Relaxed structures: Rh3NiAl4

In Rh3NiAl4, one Rh atom in 12 (14-fold site) was replaced by Co, Cu or Ir. All runs used one cell of 32 atoms, in which the atoms and the lattice relaxed.

Rh3NiAl4 (P4/mmm), relaxed in r2SCAN+rVV10:
{"group": "P4/mmm", "cell": {"a": 2.964, "c": 11.632}, "sites": [["Al", "2h", 0.5, 0.5, 0.116], ["Al", "2h", 0.5, 0.5, 0.3716], ["Ni", "1a", 0, 0, 0], ["Rh", "1b", 0, 0, 0.5], ["Rh", "2g", 0, 0, 0.2439]]}

Co substituting for Rh (14-fold site) in Rh3NiAl4 (P4/mmm), 1 in 12, relaxed in r2SCAN:
{"group": "I4mm", "cell": {"a": 5.922, "c": 23.263}, "sites": [["Al", "8c", 0.2458, 0.2458, 0.0592], ["Al", "8c", 0.2465, 0.2465, 0.1847], ["Al", "8c", 0.2494, 0.2494, 0.8138], ["Al", "8c", 0.2496, 0.2496, 0.4423], ["Co", "2a", 0, 0, 0.122], ["Ni", "2a", 0, 0, 0.0005], ["Ni", "2a", 0, 0, 0.501], ["Ni", "4b", 0, 0.5, 0.0004], ["Rh", "2a", 0, 0, 0.2494], ["Rh", "2a", 0, 0, 0.378], ["Rh", "2a", 0, 0, 0.6217], ["Rh", "2a", 0, 0, 0.7491], ["Rh", "2a", 0, 0, 0.878], ["Rh", "4b", 0, 0.5, 0.122], ["Rh", "4b", 0, 0.5, 0.2496], ["Rh", "4b", 0, 0.5, 0.3781]]}

Co substituting for Rh (14-fold site) in Rh3NiAl4 (P4/mmm), 1 in 12, relaxed in PBEsol:
{"group": "I4mm", "cell": {"a": 5.905, "c": 23.301}, "sites": [["Al", "8c", 0.2454, 0.2454, 0.0593], ["Al", "8c", 0.2463, 0.2463, 0.1847], ["Al", "8c", 0.2494, 0.2494, 0.8137], ["Al", "8c", 0.2496, 0.2496, 0.4422], ["Co", "2a", 0, 0, 0.1222], ["Ni", "2a", 0, 0, 0.0001], ["Ni", "2a", 0, 0, 0.5012], ["Ni", "4b", 0, 0.5, 0.0004], ["Rh", "2a", 0, 0, 0.2498], ["Rh", "2a", 0, 0, 0.3781], ["Rh", "2a", 0, 0, 0.6218], ["Rh", "2a", 0, 0, 0.7489], ["Rh", "2a", 0, 0, 0.8778], ["Rh", "4b", 0, 0.5, 0.1221], ["Rh", "4b", 0, 0.5, 0.2496], ["Rh", "4b", 0, 0.5, 0.3779]]}

Co substituting for Rh (14-fold site) in Rh3NiAl4 (P4/mmm), 1 in 12, relaxed in r2SCAN+rVV10:
{"group": "I4mm", "cell": {"a": 5.909, "c": 23.212}, "sites": [["Al", "8c", 0.2458, 0.2458, 0.0591], ["Al", "8c", 0.2465, 0.2465, 0.1847], ["Al", "8c", 0.2494, 0.2494, 0.8138], ["Al", "8c", 0.2496, 0.2496, 0.4423], ["Co", "2a", 0, 0, 0.122], ["Ni", "2a", 0, 0, 0.0005], ["Ni", "2a", 0, 0, 0.501], ["Ni", "4b", 0, 0.5, 0.0004], ["Rh", "2a", 0, 0, 0.2495], ["Rh", "2a", 0, 0, 0.378], ["Rh", "2a", 0, 0, 0.6218], ["Rh", "2a", 0, 0, 0.7491], ["Rh", "2a", 0, 0, 0.878], ["Rh", "4b", 0, 0.5, 0.122], ["Rh", "4b", 0, 0.5, 0.2496], ["Rh", "4b", 0, 0.5, 0.3781]]}

Co substituting for Rh (14-fold site) in Rh3NiAl4 (P4/mmm), 1 in 12, relaxed in HSE06:
{"group": "I4mm", "cell": {"a": 5.92, "c": 23.112}, "sites": [["Al", "8c", 0.2464, 0.2464, 0.059], ["Al", "8c", 0.247, 0.247, 0.1848], ["Al", "8c", 0.2496, 0.2496, 0.8139], ["Al", "8c", 0.2497, 0.2497, 0.4424], ["Co", "2a", 0, 0, 0.1221], ["Ni", "2a", 0, 0, 0.001], ["Ni", "2a", 0, 0, 0.5007], ["Ni", "4b", 0, 0.5, 0.0003], ["Rh", "2a", 0, 0, 0.249], ["Rh", "2a", 0, 0, 0.3778], ["Rh", "2a", 0, 0, 0.6219], ["Rh", "2a", 0, 0, 0.7494], ["Rh", "2a", 0, 0, 0.8781], ["Rh", "4b", 0, 0.5, 0.1221], ["Rh", "4b", 0, 0.5, 0.2497], ["Rh", "4b", 0, 0.5, 0.378]]}

Cu substituting for Rh (14-fold site) in Rh3NiAl4 (P4/mmm), 1 in 12, relaxed in r2SCAN:
{"group": "I4mm", "cell": {"a": 5.903, "c": 23.612}, "sites": [["Al", "8c", 0.2492, 0.2492, 0.0582], ["Al", "8c", 0.2495, 0.2495, 0.9417], ["Al", "8c", 0.2495, 0.2495, 0.1861], ["Al", "8c", 0.2497, 0.2497, 0.314], ["Cu", "2a", 0, 0, 0.122], ["Ni", "2a", 0, 0, 0.5002], ["Ni", "2a", 0, 0, 0.9988], ["Ni", "4b", 0, 0.5, 0.0001], ["Rh", "2a", 0, 0, 0.2503], ["Rh", "2a", 0, 0, 0.3785], ["Rh", "2a", 0, 0, 0.6222], ["Rh", "2a", 0, 0, 0.7499], ["Rh", "2a", 0, 0, 0.8768], ["Rh", "4b", 0, 0.5, 0.1226], ["Rh", "4b", 0, 0.5, 0.25], ["Rh", "4b", 0, 0.5, 0.3777]]}

Cu substituting for Rh (14-fold site) in Rh3NiAl4 (P4/mmm), 1 in 12, relaxed in PBEsol:
{"group": "I4mm", "cell": {"a": 5.889, "c": 23.614}, "sites": [["Al", "8c", 0.2493, 0.2493, 0.0583], ["Al", "8c", 0.2496, 0.2496, 0.1862], ["Al", "8c", 0.2496, 0.2496, 0.9416], ["Al", "8c", 0.2497, 0.2497, 0.314], ["Cu", "2a", 0, 0, 0.122], ["Ni", "2a", 0, 0, 0.5001], ["Ni", "2a", 0, 0, 0.9988], ["Ni", "4b", 0, 0.5, 0.0001], ["Rh", "2a", 0, 0, 0.2502], ["Rh", "2a", 0, 0, 0.3782], ["Rh", "2a", 0, 0, 0.6224], ["Rh", "2a", 0, 0, 0.75], ["Rh", "2a", 0, 0, 0.8768], ["Rh", "4b", 0, 0.5, 0.1228], ["Rh", "4b", 0, 0.5, 0.25], ["Rh", "4b", 0, 0.5, 0.3776]]}

Cu substituting for Rh (14-fold site) in Rh3NiAl4 (P4/mmm), 1 in 12, relaxed in r2SCAN+rVV10:
{"group": "I4mm", "cell": {"a": 5.889, "c": 23.558}, "sites": [["Al", "8c", 0.2491, 0.2491, 0.0582], ["Al", "8c", 0.2494, 0.2494, 0.1861], ["Al", "8c", 0.2496, 0.2496, 0.9417], ["Al", "8c", 0.2497, 0.2497, 0.314], ["Cu", "2a", 0, 0, 0.122], ["Ni", "2a", 0, 0, 0.5003], ["Ni", "2a", 0, 0, 0.9987], ["Ni", "4b", 0, 0.5, 0.0001], ["Rh", "2a", 0, 0, 0.2504], ["Rh", "2a", 0, 0, 0.3785], ["Rh", "2a", 0, 0, 0.6222], ["Rh", "2a", 0, 0, 0.7499], ["Rh", "2a", 0, 0, 0.8768], ["Rh", "4b", 0, 0.5, 0.1226], ["Rh", "4b", 0, 0.5, 0.25], ["Rh", "4b", 0, 0.5, 0.3777]]}

Cu substituting for Rh (14-fold site) in Rh3NiAl4 (P4/mmm), 1 in 12, relaxed in HSE06:
{"group": "I4mm", "cell": {"a": 5.902, "c": 23.478}, "sites": [["Al", "8c", 0.249, 0.249, 0.9416], ["Al", "8c", 0.2492, 0.2492, 0.0582], ["Al", "8c", 0.2495, 0.2495, 0.3141], ["Al", "8c", 0.2499, 0.2499, 0.1862], ["Cu", "2a", 0, 0, 0.1227], ["Ni", "2a", 0, 0, 0.5004], ["Ni", "2a", 0, 0, 0.9978], ["Ni", "4b", 0, 0.5, 0.0001], ["Rh", "2a", 0, 0, 0.251], ["Rh", "2a", 0, 0, 0.3791], ["Rh", "2a", 0, 0, 0.6219], ["Rh", "2a", 0, 0, 0.7495], ["Rh", "2a", 0, 0, 0.8761], ["Rh", "4b", 0, 0.5, 0.1227], ["Rh", "4b", 0, 0.5, 0.2501], ["Rh", "4b", 0, 0.5, 0.3777]]}

Ir substituting for Rh (14-fold site) in Rh3NiAl4 (P4/mmm), 1 in 12, relaxed in r2SCAN:
{"group": "I4mm", "cell": {"a": 5.94, "c": 23.347}, "sites": [["Al", "8c", 0.2492, 0.2492, 0.5579], ["Al", "8c", 0.2496, 0.2496, 0.686], ["Al", "8c", 0.2499, 0.2499, 0.9419], ["Al", "8c", 0.25, 0.25, 0.3142], ["Ir", "2a", 0, 0, 0.1217], ["Ni", "2a", 0, 0, 0.0002], ["Ni", "2a", 0, 0, 0.4998], ["Ni", "4b", 0, 0.5, 0.4998], ["Rh", "2a", 0, 0, 0.25], ["Rh", "2a", 0, 0, 0.3778], ["Rh", "2a", 0, 0, 0.6221], ["Rh", "2a", 0, 0, 0.7502], ["Rh", "2a", 0, 0, 0.8781], ["Rh", "4b", 0, 0.5, 0.1221], ["Rh", "4b", 0, 0.5, 0.2501], ["Rh", "4b", 0, 0.5, 0.378]]}

Ir substituting for Rh (14-fold site) in Rh3NiAl4 (P4/mmm), 1 in 12, relaxed in PBEsol:
{"group": "I4mm", "cell": {"a": 5.923, "c": 23.379}, "sites": [["Al", "8c", 0.249, 0.249, 0.558], ["Al", "8c", 0.2495, 0.2495, 0.6861], ["Al", "8c", 0.25, 0.25, 0.3142], ["Al", "8c", 0.25, 0.25, 0.9418], ["Ir", "2a", 0, 0, 0.1217], ["Ni", "2a", 0, 0, 0.0002], ["Ni", "2a", 0, 0, 0.4997], ["Ni", "4b", 0, 0.5, 0.4997], ["Rh", "2a", 0, 0, 0.25], ["Rh", "2a", 0, 0, 0.3776], ["Rh", "2a", 0, 0, 0.6224], ["Rh", "2a", 0, 0, 0.7503], ["Rh", "2a", 0, 0, 0.878], ["Rh", "4b", 0, 0.5, 0.1222], ["Rh", "4b", 0, 0.5, 0.2501], ["Rh", "4b", 0, 0.5, 0.3778]]}

Ir substituting for Rh (14-fold site) in Rh3NiAl4 (P4/mmm), 1 in 12, relaxed in r2SCAN+rVV10:
{"group": "I4mm", "cell": {"a": 5.927, "c": 23.294}, "sites": [["Al", "8c", 0.2492, 0.2492, 0.5578], ["Al", "8c", 0.2496, 0.2496, 0.686], ["Al", "8c", 0.2499, 0.2499, 0.9419], ["Al", "8c", 0.25, 0.25, 0.3142], ["Ir", "2a", 0, 0, 0.1217], ["Ni", "2a", 0, 0, 0.0002], ["Ni", "2a", 0, 0, 0.4998], ["Ni", "4b", 0, 0.5, 0.4998], ["Rh", "2a", 0, 0, 0.25], ["Rh", "2a", 0, 0, 0.3778], ["Rh", "2a", 0, 0, 0.6221], ["Rh", "2a", 0, 0, 0.7502], ["Rh", "2a", 0, 0, 0.8781], ["Rh", "4b", 0, 0.5, 0.1221], ["Rh", "4b", 0, 0.5, 0.2501], ["Rh", "4b", 0, 0.5, 0.378]]}

Ir substituting for Rh (14-fold site) in Rh3NiAl4 (P4/mmm), 1 in 12, relaxed in HSE06:
{"group": "I4mm", "cell": {"a": 5.94, "c": 23.18}, "sites": [["Al", "8c", 0.2493, 0.2493, 0.5578], ["Al", "8c", 0.2495, 0.2495, 0.686], ["Al", "8c", 0.2498, 0.2498, 0.942], ["Al", "8c", 0.2499, 0.2499, 0.3143], ["Ir", "2a", 0, 0, 0.1218], ["Ni", "2a", 0, 0, 0.0002], ["Ni", "2a", 0, 0, 0.4999], ["Ni", "4b", 0, 0.5, 0.4998], ["Rh", "2a", 0, 0, 0.2501], ["Rh", "2a", 0, 0, 0.3779], ["Rh", "2a", 0, 0, 0.622], ["Rh", "2a", 0, 0, 0.7501], ["Rh", "2a", 0, 0, 0.878], ["Rh", "4b", 0, 0.5, 0.1221], ["Rh", "4b", 0, 0.5, 0.2501], ["Rh", "4b", 0, 0.5, 0.3779]]}
